Relaxed structures: Mn6AgZnN2

In Mn6AgZnN2, every Ag atom was replaced by Na, Cu, In or Au. Each began in the structure of Mn6AgZnN2, and the atoms and the lattice relaxed within its symmetry.

Mn6InZnN2 (P4/mmm), held on the lattice of Mn6AgZnN2, spin-polarized, relaxed in LDA (VASP):
{"group": "P4/mmm", "cell": {"a": 3.722, "c": 7.552}, "sites": [["In", "1a", 0, 0, 0], ["Mn", "1c", 0.5, 0.5, 0], ["Mn", "1d", 0.5, 0.5, 0.5], ["Mn", "4i", 0, 0.5, 0.2599], ["N", "2h", 0.5, 0.5, 0.2527], ["Zn", "1b", 0, 0, 0.5]]}
